Relaxed structures: KCl

Biaxial strain was applied to KCl in the (001) plane. Positive strain is tensile. The atoms and the rest of the lattice relaxed, so that the only stress is the imposed one.

KCl (Fm-3m), -1.2% biaxial strain in the (001) plane, relaxed in PBE (VASP):
{"group": "I4/mmm", "cell": {"a": 4.459, "c": 6.409}, "sites": [["Cl", "2b", 0, 0, 0.5], ["K", "2a", 0, 0, 0]]}

KCl (Fm-3m), -2.4% biaxial strain in the (001) plane, relaxed in PBE (VASP):
{"group": "I4/mmm", "cell": {"a": 4.404, "c": 6.437}, "sites": [["Cl", "2b", 0, 0, 0.5], ["K", "2a", 0, 0, 0]]}

KCl (Fm-3m), -3.6% biaxial strain in the (001) plane, relaxed in PBE (VASP):
{"group": "I4/mmm", "cell": {"a": 4.35, "c": 6.465}, "sites": [["Cl", "2b", 0, 0, 0.5], ["K", "2a", 0, 0, 0]]}

KCl (Fm-3m), -3.6% biaxial strain in the (001) plane, other dimensions held, relaxed in PBE (VASP):
{"group": "I4/mmm", "cell": {"a": 4.35, "c": 6.382}, "sites": [["Cl", "2b", 0, 0, 0.5], ["K", "2a", 0, 0, 0]]}
